Computed properties of Hf6MnP2 (P-62m)

Hf6MnP2 was modelled from Hf6MnAs2 (P-62m) by replacing As by P.

Quantum ESPRESSO relaxed the cell in PBEsol, with GBRV 1.5 ultrasoft PBEsol pseudopotentials, cutoffs of 45 Ry for the orbitals and 360 Ry for the density, and Gaussian smearing of 0.1 eV. That geometry also served for the hybrid HSE06 (VASP) and r2SCAN (GPAW). A copy was also relaxed with the machine-learned potential MACE-MPA-0.

Computing times, on virtual CPUs of a shared Intel Xeon server
Method | k-points | One run
PBEsol (Quantum ESPRESSO) | 5×5×8 | 4.9 min on 8 CPUs
r2SCAN (GPAW) | 5×5×8 | not given
MS-B86bl (VASP) | 5×5×8 | not given
HSE06 (VASP) | 6×6×10 | not given
MACE-MPA-0 | n/a | under 1 s on 1 CPU
PBEsol+DMFT (w2dynamics) | 10×6×6 | not given
One run is the wall time to compute the 9-atom cell from scratch, at fixed geometry with those k-points, plus any analysis of its bands, orbitals and charges, which differs between methods. HSE06 (VASP) takes its exact exchange from every second k-point along each axis. DMFT's k-points and times are for primitive cells, which can have fewer atoms, and one run covers its bands and all the iterations of its loop.

The formation energy's elemental references include antiferromagnetic fcc Mn and orthorhombic P. HSE06 tends to make a metal's bands too wide and its moments too large, so a GGA is often nearer to measurement. The density of states is a broadened average over interpolated bands, and can be 20% or more from the value at the Fermi level itself. The spins were started parallel, and another order may lie lower.

Formation energy (eV/atom): PBEsol gives −0.737, MACE-MPA-0 gives −0.711
Spin moment per atom (μB): PBEsol gives 0.12, HSE06 gives 0.34, r2SCAN gives 0.21
Volume per atom (Å³): PBEsol gives 17.50, MACE-MPA-0 gives 17.98
Bulk modulus (GPa): MACE-MPA-0 gives 139
Density of states within 0.4 eV of E_F (states/eV per atom): PBEsol gives 0.81, HSE06 gives 0.41, r2SCAN gives 0.64

It has no band gap in PBEsol, and the states at the Fermi level are mainly Hf d and Mn d. It has none in HSE06 either. Dynamical mean-field theory (PBEsol+DMFT in w2dynamics; U = 6 eV and J = 0.76 eV on Mn d; a static U of 2 eV on P p) describes the paramagnet at 600 K. Such results depend on U and J, and some true Mott insulators stay metals. The paramagnet is a Fermi liquid. It has a mass enhancement of 1.1 and no large unscreened d moment.

At 0 K, MACE-MPA-0 finds it unstable, with imaginary vibration in a supercell of 18 atoms (down to 33i cm⁻¹).

Hexagonal, P-62m (No. 189), with a = 7.225 Å, c = 3.484 Å
Mn 1a (0, 0, 0)
P 2d (1/3, 2/3, 1/2)
Hf 3f (0, 0.5861, 0), 3g (0, 0.2518, 1/2)